Relaxed structures from a DFT study of interstitial Al in Si3N4 (P31c)

They can include metastable forms and reference structures, such as a clean host or a free molecule. Learned potentials proposed many of the starting structures, and made any amorphous part.

A periodic cell (AlN96Si72, charge -3), relaxed in r2SCAN:
169
Lattice="0 13.4278 0 11.6288 6.7139 0 -3.8763 6.7139 -11.2395" pbc="T T T"
Si -1.348 16.894 -11.207
Si 7.543 19.621 -11.207
Si 5.449 23.979 -11.211
N 1.425 20.128 -11.051
N -2.67 8.873 -11.041
N 1.257 11.334 -11.048
N -2.45 13.442 -10.983
N 5.308 13.423 -11.02
N 1.21 15.575 -11.024
N -2.627 18.053 -11.016
N 5.129 18.056 -11.019
N 5.078 22.297 -11.016
N 2.723 9.349 -9.736
N -1.679 11.135 -9.734
N 2.852 13.151 -9.726
N -1.148 16.077 -9.683
N 6.59 16.062 -9.722
N 2.208 17.84 -9.729
N 6.736 19.847 -9.68
N -1.032 19.859 -9.736
N 6.06 24.559 -9.689
Si 1.331 12.32 -9.621
Si -1.617 12.867 -9.578
Si 6.12 12.869 -9.587
N 0.015 13.446 -9.602
N 7.751 13.456 -9.601
Si 0.326 15.15 -9.591
Si 8.068 15.16 -9.613
Si -2.561 19.047 -9.588
Si 5.201 19.033 -9.583
Si 2.248 19.573 -9.628
N 3.879 20.152 -9.614
Si 4.19 21.853 -9.586
N 3.884 15.682 -8.771
N 0.003 8.974 -8.722
N 7.759 22.397 -8.734
Si -0.232 7.271 -8.439
Si 1.6 9.612 -8.435
Si -1.348 10.03 -8.434
Si 3.639 14.005 -8.43
Si -2.303 16.345 -8.409
Si 5.456 16.318 -8.428
Si 2.55 16.734 -8.429
Si 7.548 20.708 -8.404
Si 6.401 23.423 -8.412
N 1.421 20.174 -8.276
N -2.644 8.871 -8.237
N 1.245 11.315 -8.244
N -2.43 13.501 -8.207
N 5.273 13.463 -8.222
N 1.269 15.582 -8.231
N -2.707 18.021 -8.219
N 5.105 18 -8.221
N 5.155 22.234 -8.218
N -1.142 6.961 -7.005
N 2.322 8.985 -7.005
N -1.155 10.965 -6.997
Si 2.317 7.251 -6.859
N 6.549 10.814 -6.889
Si 0.33 11.835 -6.851
N 2.843 13.771 -6.902
N 6.058 15.738 -6.901
N -1.684 15.807 -6.88
N 2.748 17.53 -6.903
N 6.776 20.431 -6.875
Si 8.028 11.722 -6.776
N 7.684 13.404 -6.821
N 0.008 13.523 -6.83
Si 6.072 14.003 -6.776
Si -1.616 14.073 -6.776
Si 8.994 14.524 -6.848
Si 1.327 14.625 -6.782
Si 4.237 18.422 -6.767
N 3.953 20.117 -6.836
Si 5.239 21.25 -6.771
N 3.761 11.113 -5.887
N 7.915 17.854 -5.895
N -0.03 18.062 -5.896
N 1.573 6.534 -5.553
Si 5.354 10.54 -5.626
Si 3.567 12.795 -5.628
Si 6.54 16.86 -5.631
Si -1.314 16.979 -5.619
Si 1.536 17.404 -5.615
Si 7.62 19.523 -5.622
Si -0.174 6.544 -5.549
Si 2.196 9.998 -5.536
N 1.304 11.57 -5.479
N 8.739 15.498 -5.475
Si 9.646 17.057 -5.535
N 5.138 8.841 -5.399
N 8.948 11.321 -5.389
N 5.24 13.36 -5.419
N 1.165 15.656 -5.436
N 5.231 18.03 -5.421
N 9.212 20.181 -5.392
Si 0.005 8.966 -5.09
N -1.156 2.684 -4.082
N 6.03 11.107 -4.091
N 2.846 13.164 -4.065
N 6.578 16.04 -4.071
N 2.221 17.754 -4.084
N 6.825 19.8 -4.08
Al 2.322 6.136 -3.955
N -1.058 6.373 -3.985
N 4.037 6.744 -3.957
Si 4.258 8.412 -3.973
N 2.8 9.341 -3.986
Si 9.05 12.302 -3.972
Si 1.308 12.386 -3.985
Si 6.085 12.831 -3.997
N 7.712 13.403 -3.957
N -0.005 13.502 -3.956
Si 8.021 15.099 -3.985
Si 0.316 15.202 -4
N 9.906 17.911 -3.98
Si 5.272 19.032 -3.993
Si 10.002 19.623 -3.967
N -0.005 8.972 -3.103
N 7.763 8.972 -3.11
N 3.892 15.668 -3.081
Si 7.55 7.283 -2.816
Si 1.63 9.627 -2.77
Si 9.333 9.626 -2.811
Si 6.412 10.008 -2.813
Si 3.664 13.992 -2.808
Si 5.45 16.338 -2.813
Si 2.528 16.697 -2.83
Si 10.237 16.751 -2.77
Si -0.226 7.223 -2.746
N 5.157 8.855 -2.566
N 1.197 11.313 -2.611
N 8.939 11.298 -2.575
N 5.295 13.446 -2.595
N 1.25 15.546 -2.591
N 8.994 15.545 -2.606
N 5.117 18.02 -2.593
N 9.194 20.223 -2.57
N 1.391 6.776 -2.514
N 2.73 4.103 -1.288
N 6.735 7.033 -1.281
N 9.954 9.059 -1.269
N 6.595 10.83 -1.274
N 2.848 13.739 -1.279
N 6.079 15.752 -1.285
Si 4.194 5.035 -1.195
N 3.873 6.736 -1.152
Si 10.011 7.328 -1.157
Si 5.2 7.847 -1.172
N 2.174 9.059 -1.222
Si 0.322 11.742 -1.168
Si 8.064 11.744 -1.161
N 0.004 13.44 -1.152
N 7.752 13.446 -1.163
N 10.59 13.772 -1.217
Si 6.124 14.019 -1.188
Si 1.321 14.562 -1.179
Si 9.059 14.572 -1.162
N 10.483 17.519 -1.231
Si 2.233 7.316 -1.146
N 0.007 4.509 -0.309
N 3.88 11.201 -0.308
N 7.765 17.924 -0.317
Si 1.583 3.847 -0.022
Si 7.541 6.185 -0.007
Si 10.285 10.188 0
Si 5.452 10.545 -0.006
Si 3.658 12.89 -0.012
Si 6.41 16.885 -0.019

A periodic cell (AlN48Si36, charge +1), relaxed in r2SCAN:
85
Lattice="3.8763 -6.7139 5.6197 -7.7525 0 5.6197 -3.8763 -6.7139 -5.6197" pbc="T T T"
N -3.866 -6.704 -3.982
N -2.651 -8.817 -2.605
N -6.314 -6.659 -2.572
N -2.605 -4.602 -2.619
N -1.691 -11.109 -1.307
N -5.023 -9.295 -1.291
N -8.789 -6.386 -1.283
N -1.038 -6.412 -1.308
N -5.523 -4.357 -1.298
N -1.202 -2.587 -1.336
Si -3.546 -8.388 -1.18
N -3.865 -6.689 -1.166
Si -5.486 -6.102 -1.16
Si -2.544 -5.588 -1.191
Si -1.343 -9.976 -0.015
Si -6.166 -9.56 -0.011
Si -7.966 -7.234 -0.013
Si -0.208 -7.228 -0.021
Si -5.229 -3.243 -0.017
Si -2.224 -2.906 0.036
N -2.625 -8.817 0.205
N -6.326 -6.693 0.211
N -2.643 -4.559 0.199
N -1.171 -10.829 1.503
N -5.539 -8.998 1.518
N -8.776 -7.003 1.513
N -1.056 -6.957 1.513
N -4.975 -4.017 1.509
N -1.686 -2.287 1.541
Si 0.32 -11.722 1.611
Si -10.302 -7.82 1.619
Si -2.573 -7.815 1.619
Si -5.499 -7.269 1.627
N -3.873 -6.682 1.629
Si -3.536 -4.993 1.631
Si -1.617 -0.544 1.67
N -3.868 -11.165 2.5
N -7.69 -4.496 2.486
N 0.033 -4.434 2.485
Si -9.036 -3.491 2.74
Si -4.078 -12.846 2.835
Si -2.299 -10.516 2.785
Si -5.214 -10.115 2.809
Si -7.954 -6.181 2.797
Si -0.287 -6.075 2.8
Si -6.137 -3.796 2.795
Si 1.607 -3.773 2.789
Si -1.329 -3.412 2.822
N -6.498 -11.251 3.03
N -2.66 -8.822 3.016
N -6.317 -6.691 3.008
N -2.589 -4.596 3.011
N -6.546 -2.123 3.008
N 1.27 -6.859 3.161
Si 0.376 -8.672 3.257
N -5.018 -9.308 4.345
N -5.511 -4.367 4.306
Si -6.447 -12.283 4.421
Si -3.559 -8.38 4.448
N -3.886 -6.687 4.447
N -1.045 -6.379 4.358
Si -5.522 -6.108 4.434
Si -7.432 -1.673 4.422
Si 2.231 -6.118 4.478
Si -2.588 -5.559 4.463
N 0.069 -8.873 5.206
N -7.748 -8.932 5.328
N -3.864 -2.203 5.294
Si -6.173 -9.601 5.611
Si -5.21 -3.25 5.596
Si -0.209 -7.147 5.674
N -6.559 -11.289 5.807
N -2.582 -8.774 5.818
N -6.381 -6.637 5.783
N -2.644 -4.526 5.823
N -6.519 -2.109 5.812
N 1.433 -6.679 5.881
N -5.522 -9.082 7.129
N -5.017 -4.067 7.135
Al -5.455 -7.238 7.216
N -0.971 -7.034 7.19
Si -2.535 -7.792 7.265
N -3.762 -6.637 7.274
Si -3.522 -4.966 7.254
N -3.9 -6.699 10.056

A periodic cell (AlN48Si36, charge +3), relaxed in HSE06:
85
Lattice="3.8763 -6.7139 5.6197 -7.7525 0 5.6197 -3.8763 -6.7139 -5.6197" pbc="T T T"
N -3.868 -6.701 -3.974
N -2.63 -8.843 -2.603
N -6.329 -6.7 -2.574
N -2.617 -4.609 -2.571
N -1.652 -11.121 -1.278
N -5.016 -9.337 -1.278
N -5.595 -4.399 -1.263
N -1.116 -2.672 -1.251
Si -3.551 -8.418 -1.174
N -3.886 -6.716 -1.152
N -1.026 -6.407 -1.249
N -8.704 -6.263 -1.153
Si -5.506 -6.13 -1.169
Si -2.571 -5.593 -1.132
Si -1.375 -9.986 -0.005
Si -6.125 -9.677 -0.006
Si -7.958 -7.46 -0.045
Si -0.228 -7.282 0.042
Si -5.186 -3.268 0
Si -2.287 -2.899 0.033
N -2.626 -8.819 0.216
N -6.43 -6.651 0.25
N -2.669 -4.58 0.236
Al -8.36 -5.122 0.542
N -1.134 -10.806 1.522
N -5.58 -9.022 1.521
N -1.033 -7.02 1.549
N -8.775 -6.923 1.469
N -5.035 -4.119 1.522
N -1.65 -2.317 1.544
Si -10.335 -7.838 1.637
Si -2.564 -7.833 1.646
Si -5.508 -7.294 1.646
N -3.892 -6.718 1.645
Si 0.305 -11.724 1.69
Si -3.551 -5.023 1.661
Si -1.627 -0.589 1.653
N -7.79 -4.526 2.292
N -3.864 -11.175 2.481
N 0.015 -4.485 2.519
Si -4.064 -12.845 2.789
Si -2.29 -10.526 2.802
Si -5.212 -10.145 2.799
Si -0.221 -6.171 2.831
Si -6.157 -3.828 2.78
Si 1.585 -3.839 2.81
Si -1.336 -3.457 2.816
Si -9.143 -3.409 2.844
Si -7.955 -6.249 2.895
N -6.502 -11.303 3.026
N -2.666 -8.853 3.025
N -6.334 -6.739 3.048
N 1.426 -6.7 3.043
N -2.62 -4.612 3.042
N -6.56 -2.165 3.02
N -5.654 -4.437 4.326
Si -6.499 -12.296 4.404
N -4.988 -9.395 4.381
N -1.023 -6.435 4.36
Si -3.528 -8.416 4.457
N -3.876 -6.727 4.462
Si -5.503 -6.169 4.469
Si 2.231 -6.139 4.466
Si -2.544 -5.618 4.454
Si -7.424 -1.718 4.453
N -7.764 -8.969 5.303
N 0.029 -8.952 5.326
N -3.848 -2.356 5.256
Si -6.188 -9.512 5.624
Si -0.213 -7.269 5.643
Si -5.243 -3.338 5.61
N -2.614 -8.851 5.85
N -6.322 -6.793 5.841
N -6.431 -2.075 5.812
N -6.353 -11.302 5.898
N 1.429 -6.737 5.859
N -2.635 -4.623 5.853
N -5.035 -4.123 7.139
N -5.558 -9.028 7.171
N -1.022 -7.031 7.198
Si -2.555 -7.845 7.263
Si -5.497 -7.283 7.288
N -3.867 -6.726 7.283
Si -3.558 -5.031 7.252
N -3.874 -6.725 10.088

A periodic cell (AlN48Si36, charge +2, net moment 1 μB), relaxed in HSE06:
85
Lattice="3.8763 -6.7139 5.6197 -7.7525 0 5.6197 -3.8763 -6.7139 -5.6197" pbc="T T T"
N -3.863 -6.708 -3.974
N -2.644 -8.853 -2.596
N -6.325 -6.702 -2.585
N -2.627 -4.607 -2.569
N -1.671 -11.126 -1.278
N -5.024 -9.345 -1.277
N -5.525 -4.413 -1.288
Si -3.556 -8.429 -1.169
N -3.875 -6.729 -1.155
N -8.759 -6.388 -1.236
N -1.03 -6.413 -1.249
Si -5.495 -6.146 -1.174
N -1.137 -2.647 -1.245
Si -2.571 -5.599 -1.138
Si -1.379 -9.996 -0.003
Si -6.148 -9.653 -0.003
Si -7.97 -7.395 -0.028
Si -0.232 -7.282 0.033
Si -5.203 -3.283 -0.003
Si -2.299 -2.898 0.035
N -2.635 -8.834 0.223
N -6.377 -6.714 0.228
N -2.674 -4.583 0.236
Al -8.127 -4.775 0.472
N -1.136 -10.818 1.517
N -5.569 -9.037 1.525
N -8.771 -6.961 1.495
N -1.034 -7.029 1.547
N -5.048 -4.124 1.53
N -1.663 -2.319 1.545
Si -10.317 -7.839 1.644
Si -2.564 -7.845 1.649
Si -5.506 -7.308 1.644
Si -1.623 -0.588 1.648
Si 0.323 -11.729 1.668
N -3.886 -6.727 1.652
Si -3.559 -5.03 1.66
N -7.789 -4.512 2.405
N -3.866 -11.193 2.521
N 0.009 -4.489 2.509
Si -4.08 -12.878 2.8
Si -2.284 -10.547 2.807
Si -5.218 -10.153 2.805
Si -0.223 -6.173 2.823
Si -6.158 -3.827 2.811
Si 1.578 -3.84 2.81
Si -1.341 -3.457 2.816
Si -7.971 -6.241 2.875
Si -9.15 -3.413 2.863
N -6.502 -11.314 3.035
N -2.664 -8.866 3.028
N -6.334 -6.719 3.037
N 1.423 -6.704 3.037
N -2.627 -4.611 3.039
N -6.561 -2.16 3.027
N -5.039 -9.319 4.342
N -5.623 -4.431 4.343
Si -6.463 -12.321 4.421
Si -3.543 -8.413 4.448
N -1.024 -6.431 4.352
N -3.872 -6.722 4.462
Si -5.503 -6.166 4.464
Si 2.234 -6.143 4.462
Si -2.547 -5.61 4.458
Si -7.427 -1.711 4.464
N -7.775 -8.97 5.306
N 0.014 -8.96 5.327
N -3.861 -2.32 5.288
Si -6.201 -9.528 5.611
Si -0.217 -7.275 5.633
Si -5.237 -3.319 5.624
N -2.623 -8.848 5.841
N -6.325 -6.791 5.839
N 1.426 -6.747 5.85
N -6.463 -2.099 5.831
N -6.364 -11.301 5.884
N -2.65 -4.61 5.852
N -5.035 -4.123 7.149
N -5.556 -9.04 7.164
N -1.024 -7.034 7.173
Si -2.554 -7.849 7.262
Si -5.497 -7.291 7.28
N -3.867 -6.73 7.281
Si -3.557 -5.03 7.262
N -3.878 -6.721 10.092

A periodic cell (AlN48Si36, charge +1), relaxed in HSE06:
85
Lattice="3.8763 -6.7139 5.6197 -7.7525 0 5.6197 -3.8763 -6.7139 -5.6197" pbc="T T T"
N -4 -6.653 -3.965
N -6.39 -6.709 -2.592
N -2.634 -4.612 -2.615
N -2.442 -8.904 -2.456
N -1.697 -11.142 -1.264
N -5.038 -9.335 -1.307
N -1.036 -6.471 -1.34
N -8.813 -6.407 -1.273
N -5.573 -4.419 -1.285
N -1.216 -2.587 -1.313
N -3.877 -6.744 -1.185
Si -5.519 -6.156 -1.2
Si -2.586 -5.602 -1.199
Si -3.566 -8.439 -1.143
Si -6.194 -9.598 -0.015
Si -7.982 -7.261 -0.007
Si -0.251 -7.192 0.035
Si -5.253 -3.284 -0.013
Si -2.334 -2.884 -0.022
Si -1.453 -10.035 0.051
N -6.325 -6.755 0.184
N -2.671 -4.589 0.189
N -2.679 -8.847 0.26
N -5.544 -9.026 1.505
N -8.75 -6.963 1.515
N -1.055 -7.03 1.54
N -5.053 -4.101 1.513
N -1.716 -2.31 1.514
Si 0.263 -11.727 1.645
N -1.179 -10.755 1.567
Al -10.385 -7.821 1.598
Si -5.517 -7.289 1.612
N -3.892 -6.711 1.638
Si -3.582 -5.012 1.617
Si -1.691 -0.566 1.634
Si -2.598 -7.844 1.67
N -3.903 -11.194 2.506
N -0.055 -4.468 2.49
N -7.766 -4.408 2.49
Si -7.967 -6.074 2.741
Si -4.142 -12.882 2.811
Si -2.341 -10.54 2.835
Si -5.246 -10.157 2.788
Si -0.263 -6.157 2.822
Si 1.527 -3.931 2.802
Si -6.175 -3.802 2.798
Si -9.147 -3.414 2.796
Si -1.411 -3.435 2.79
N -6.533 -11.318 3.017
N -2.711 -8.856 3.045
N -6.347 -6.669 3.001
N 1.396 -6.649 3.008
N -2.663 -4.604 3.012
N -6.558 -2.129 3.004
Si -8.185 -8.768 3.259
N -5.095 -9.316 4.324
N -1.07 -6.417 4.33
N -5.553 -4.408 4.311
Si -6.468 -12.318 4.448
Si -5.52 -6.124 4.428
Si -2.593 -5.59 4.44
Si -7.454 -1.729 4.433
Si -3.601 -8.414 4.46
N -3.905 -6.717 4.455
Si 2.233 -6.175 4.462
N -7.854 -8.932 5.202
N -0.035 -8.959 5.299
N -3.896 -2.244 5.333
Si -6.208 -9.616 5.604
Si -0.27 -7.276 5.611
Si -5.261 -3.282 5.6
N -6.62 -11.273 5.817
N -2.664 -8.844 5.829
N -6.362 -6.728 5.817
N 1.364 -6.746 5.82
N -2.686 -4.574 5.823
N -6.56 -2.206 5.78
N -5.662 -9.011 7.129
N -1.068 -7.01 7.139
N -5.074 -4.145 7.137
Si -2.586 -7.841 7.246
N -3.907 -6.725 7.249
Si -3.574 -5.032 7.239
Si -5.538 -7.277 7.251
N -3.894 -6.736 10.067

A periodic cell (AlN48Si36, net moment 1 μB), relaxed in HSE06:
85
Lattice="3.8763 -6.7139 5.6197 -7.7525 0 5.6197 -3.8763 -6.7139 -5.6197" pbc="T T T"
N -3.864 -6.764 -3.922
N -2.666 -8.918 -2.581
N -2.609 -4.664 -2.564
N -6.314 -6.76 -2.542
N -4.994 -9.428 -1.253
N -1.102 -6.559 -1.287
N -1.159 -2.632 -1.268
N -1.672 -11.15 -1.203
N -8.764 -6.463 -1.245
Si -2.581 -5.661 -1.155
N -5.547 -4.457 -1.242
Si -3.539 -8.474 -1.141
N -3.887 -6.785 -1.124
Si -5.507 -6.192 -1.122
Si -6.165 -9.652 0.032
Si -7.979 -7.337 0.031
Si -0.264 -7.329 0.024
Si -5.199 -3.324 0.026
Si -2.289 -2.944 0.008
Si -1.307 -10.022 0.06
N -2.593 -8.862 0.246
N -2.711 -4.629 0.221
N -6.331 -6.802 0.253
Si 0.28 -4.711 0.505
N -1.135 -10.848 1.58
N -5.525 -9.084 1.557
N -8.76 -7.059 1.568
N -1.025 -7.091 1.596
N -5.026 -4.145 1.554
N -1.651 -2.389 1.554
Si 0.331 -11.778 1.676
Si -10.288 -7.863 1.67
Si -2.567 -7.894 1.689
Si -5.504 -7.354 1.671
N -3.876 -6.767 1.685
Si -3.563 -5.068 1.666
Si -1.609 -0.639 1.695
N -3.846 -11.246 2.535
N 0.062 -4.577 2.455
N -7.724 -4.544 2.61
Si -5.185 -10.199 2.848
Si -6.151 -3.864 2.837
Si -9.087 -3.493 2.83
Si -1.342 -3.5 2.84
Si -4.075 -12.932 2.852
Si -2.284 -10.594 2.851
Si -0.219 -6.3 2.924
Si -7.972 -6.231 2.857
Si 1.667 -3.864 2.887
N -2.587 -4.681 3.04
N -6.533 -2.187 3.048
N -6.456 -11.347 3.074
N -2.67 -8.91 3.066
N -6.328 -6.773 3.065
N 1.385 -6.744 3.169
N -5.414 -4.444 4.306
N -5.019 -9.383 4.382
N -1.045 -6.461 4.421
Si -5.492 -6.17 4.446
Si -6.42 -12.365 4.474
Si -3.548 -8.477 4.504
N -3.886 -6.78 4.499
Si 2.245 -6.184 4.519
Si -2.572 -5.644 4.499
Si -7.428 -1.722 4.458
N 0.023 -8.999 5.34
N -7.707 -8.993 5.354
N -3.862 -2.303 5.356
Si -6.148 -9.693 5.668
Si -0.195 -7.32 5.678
Si -5.244 -3.337 5.664
N -6.438 -2.057 5.825
N -6.555 -11.366 5.856
N -2.592 -8.874 5.869
N 1.441 -6.783 5.913
N -6.465 -6.524 5.874
N -2.637 -4.615 5.864
N -5.538 -9.149 7.157
N -0.974 -7.094 7.205
N -4.951 -4.115 7.23
Si -2.526 -7.87 7.293
Al -5.483 -7.328 7.327
N -3.769 -6.726 7.292
Si -3.486 -5.066 7.305
N -3.876 -6.747 10.102

A periodic cell (AlN48Si36, charge -1), relaxed in HSE06:
85
Lattice="3.8763 -6.7139 5.6197 -7.7525 0 5.6197 -3.8763 -6.7139 -5.6197" pbc="T T T"
N -3.875 -6.742 -3.913
N -2.687 -8.914 -2.587
N -2.604 -4.655 -2.562
N -6.32 -6.764 -2.548
N -1.125 -6.588 -1.311
N -1.156 -2.612 -1.277
N -1.68 -11.134 -1.178
N -5.02 -9.425 -1.249
N -8.76 -6.476 -1.242
Si -2.585 -5.669 -1.159
N -5.553 -4.466 -1.241
Si -3.557 -8.479 -1.142
N -3.9 -6.788 -1.126
Si -5.523 -6.207 -1.119
Si -6.217 -9.664 0.031
Si -8.017 -7.405 0.03
Si -0.255 -7.272 0.027
Si -5.182 -3.331 0.02
Si -2.27 -2.967 0.006
Si -1.305 -9.999 0.065
N -2.608 -8.861 0.247
N -6.351 -6.847 0.239
N -2.765 -4.634 0.201
Si 0.313 -4.636 0.495
N -5.032 -4.147 1.547
N -1.126 -10.827 1.586
N -5.531 -9.101 1.553
N -1.031 -7.089 1.601
N -8.768 -7.049 1.57
N -1.649 -2.389 1.552
Si 0.332 -11.762 1.679
Si -2.569 -7.89 1.685
Si -10.297 -7.841 1.674
Si -5.518 -7.374 1.662
N -3.89 -6.774 1.683
Si -3.574 -5.074 1.664
Si -1.612 -0.637 1.691
N -3.833 -11.251 2.532
N 0.077 -4.562 2.477
N -7.72 -4.546 2.613
Si -5.17 -10.203 2.846
Si -6.142 -3.867 2.843
Si -9.076 -3.486 2.829
Si -1.333 -3.502 2.84
Si -4.08 -12.935 2.855
Si -2.278 -10.595 2.852
Si -0.214 -6.282 2.91
Si -7.975 -6.235 2.855
Si 1.683 -3.86 2.891
N -2.574 -4.695 3.026
N -6.537 -2.189 3.043
N -6.408 -11.37 3.082
N -2.67 -8.913 3.062
N -6.336 -6.792 3.057
N 1.391 -6.732 3.166
N -5.373 -4.47 4.263
N -5.013 -9.383 4.381
N -1.035 -6.467 4.412
Si -5.481 -6.176 4.425
Si -6.404 -12.364 4.485
Si -3.54 -8.481 4.502
N -3.871 -6.79 4.489
Si 2.244 -6.163 4.517
Si -2.565 -5.648 4.496
Si -7.426 -1.694 4.45
N 0.038 -9.002 5.336
N -7.708 -8.962 5.367
N -3.931 -2.368 5.387
Si -6.152 -9.674 5.667
Si -0.187 -7.324 5.671
Si -5.414 -3.443 5.748
N -6.429 -1.961 5.806
N -6.554 -11.35 5.858
N -2.576 -8.878 5.86
N 1.443 -6.776 5.909
N -6.434 -6.53 5.857
N -2.607 -4.64 5.869
N -5.529 -9.141 7.156
N -0.966 -7.102 7.201
Si -2.519 -7.877 7.288
Al -5.472 -7.313 7.321
N -3.752 -6.728 7.291
Si -3.455 -5.066 7.319
N -4.854 -4.078 7.328
N -3.88 -6.72 10.09

A periodic cell (AlN48Si36, charge -2, net moment 1 μB), relaxed in HSE06:
85
Lattice="3.8763 -6.7139 5.6197 -7.7525 0 5.6197 -3.8763 -6.7139 -5.6197" pbc="T T T"
N -3.881 -6.781 -4.01
N -2.562 -4.83 -2.674
N -2.715 -8.924 -2.624
N -6.326 -6.681 -2.609
N -1.674 -11.089 -1.295
N -5.053 -9.366 -1.282
N -8.781 -6.408 -1.298
N -1.045 -6.431 -1.286
Si -3.575 -8.469 -1.187
N -3.896 -6.774 -1.167
Si -5.512 -6.143 -1.166
Si -2.585 -5.651 -1.176
N -5.548 -4.443 -1.191
N -1.094 -2.627 -1.182
Si -1.333 -9.993 -0.009
Si -6.2 -9.574 -0.006
Si -8.008 -7.268 -0.012
Si -0.245 -7.246 -0.004
Si -5.289 -3.302 0.022
Si -2.271 -2.909 0.036
N -2.64 -8.848 0.199
N -6.369 -6.758 0.194
N -2.728 -4.571 0.185
N -1.114 -10.93 1.398
N -1.149 -6.915 1.432
N -5.606 -8.999 1.527
N -8.797 -7.023 1.523
Si 0.333 -11.798 1.569
Si -10.308 -7.873 1.649
Si -2.63 -7.798 1.594
Si -5.571 -7.265 1.638
N -3.954 -6.673 1.604
Si -3.613 -4.99 1.636
N -5.073 -4.038 1.57
N -1.722 -2.344 1.571
Si -1.637 -0.598 1.635
N -3.936 -11.196 2.451
N -0.047 -4.601 2.538
N -7.865 -4.371 2.532
Si -4.089 -12.841 2.804
Al -2.246 -10.514 2.778
Si -5.214 -10.141 2.786
Si -8.073 -6.056 2.789
Si 1.512 -3.931 2.787
Si -6.277 -3.792 2.815
Si -1.342 -3.516 2.82
N 1.583 -6.508 2.942
Si -0.215 -6.449 2.872
Si -9.376 -3.31 2.876
N -6.534 -11.269 3.028
N -2.788 -8.743 2.982
N -6.399 -6.605 2.989
N -2.688 -4.591 3.025
N -6.547 -2.092 3.026
Si 0.107 -8.868 3.331
N -5.059 -9.299 4.312
N -5.609 -4.366 4.328
Si -6.411 -12.275 4.428
Si -3.597 -8.367 4.416
N -1.074 -6.33 4.429
Si -5.562 -6.093 4.418
Si 2.294 -6.092 4.445
N -3.934 -6.665 4.456
Si -2.609 -5.554 4.458
Si -7.414 -1.678 4.459
N -7.743 -8.935 5.342
N -0.012 -8.941 5.286
N -3.893 -2.23 5.281
Si -6.159 -9.583 5.609
Si -0.238 -7.207 5.642
Si -5.227 -3.273 5.607
N -6.473 -11.283 5.817
N -2.631 -8.791 5.803
N 1.433 -6.768 5.798
N -6.355 -6.699 5.81
N -2.711 -4.532 5.835
N -6.477 -2.103 5.828
N -5.456 -8.954 7.065
N -5.059 -4.093 7.13
Si -2.552 -7.824 7.247
Si -5.448 -7.23 7.192
N -1 -7.05 7.176
N -3.823 -6.672 7.224
Si -3.572 -4.971 7.264
N -3.84 -6.688 10.085

A periodic cell (AlN48Si36, charge -3), relaxed in HSE06:
85
Lattice="3.8763 -6.7139 5.6197 -7.7525 0 5.6197 -3.8763 -6.7139 -5.6197" pbc="T T T"
N -3.872 -6.705 -3.926
N -2.707 -8.909 -2.593
N -6.327 -6.704 -2.55
N -2.622 -4.648 -2.572
N -1.136 -6.556 -1.327
N -1.139 -2.539 -1.336
N -1.685 -11.104 -1.188
N -5.058 -9.415 -1.206
N -3.931 -6.813 -1.156
N -8.776 -6.449 -1.249
Si -2.621 -5.693 -1.19
N -5.545 -4.463 -1.239
Si -3.581 -8.492 -1.133
Si -5.536 -6.196 -1.117
N -3.696 -2.346 -0.234
Si -6.264 -9.669 0.043
Si -8.056 -7.421 0.018
Si -5.063 -3.346 0.022
Si -1.298 -9.942 0.054
Si -0.162 -6.962 0.115
Si -1.971 -3.151 0.114
N -6.377 -6.865 0.218
N -2.886 -4.707 0.177
N -2.66 -8.88 0.258
Si 0.014 -4.531 0.569
Si 0.332 -11.718 1.648
N -1.145 -10.82 1.571
N -5.571 -9.106 1.555
Si -5.536 -7.382 1.641
N -8.777 -7.039 1.567
N -5.039 -4.175 1.565
Si -2.565 -7.913 1.687
Si -10.313 -7.824 1.672
N -1.043 -7.123 1.671
N -3.905 -6.812 1.68
Si -3.594 -5.115 1.675
N -1.706 -2.303 1.666
Si -1.619 -0.588 1.695
N -3.852 -11.243 2.522
N 0.007 -4.524 2.544
N -7.724 -4.545 2.628
Si -4.088 -12.92 2.846
Si -2.282 -10.61 2.85
Si -5.182 -10.189 2.848
Si -9.082 -3.49 2.839
Si -0.21 -6.267 2.912
Si -7.974 -6.234 2.858
Si -6.141 -3.892 2.858
Si 1.635 -3.869 2.885
Si -1.379 -3.465 2.881
N -6.327 -6.768 3.014
N -2.589 -4.699 3.033
N -6.48 -2.196 3.043
N -6.44 -11.34 3.059
N -2.668 -8.941 3.059
N 1.418 -6.672 3.122
N -5.405 -4.523 4.288
N -4.996 -9.387 4.374
N -3.793 -6.81 4.443
N -0.985 -6.48 4.439
Si -5.429 -6.254 4.419
Si -7.412 -1.661 4.414
Si -6.414 -12.306 4.485
Si -3.507 -8.505 4.507
Si 2.252 -6.133 4.503
Si -2.519 -5.669 4.496
N -7.771 -8.862 5.395
N -3.979 -2.388 5.392
Si -6.204 -9.52 5.653
Si -0.119 -7.394 5.666
N -6.169 -6.976 5.727
Si -5.543 -3.496 5.74
N -6.583 -11.267 5.827
N -2.498 -8.891 5.843
N -6.43 -1.922 5.79
N 1.468 -6.736 5.901
N -2.621 -4.65 5.866
N -5.505 -9.178 7.17
N -0.92 -7.118 7.194
Si -2.461 -7.9 7.275
Al -5.412 -7.368 7.33
N -3.696 -6.755 7.302
Si -3.482 -5.082 7.301
N -4.944 -4.155 7.285
N -3.867 -6.684 10.076
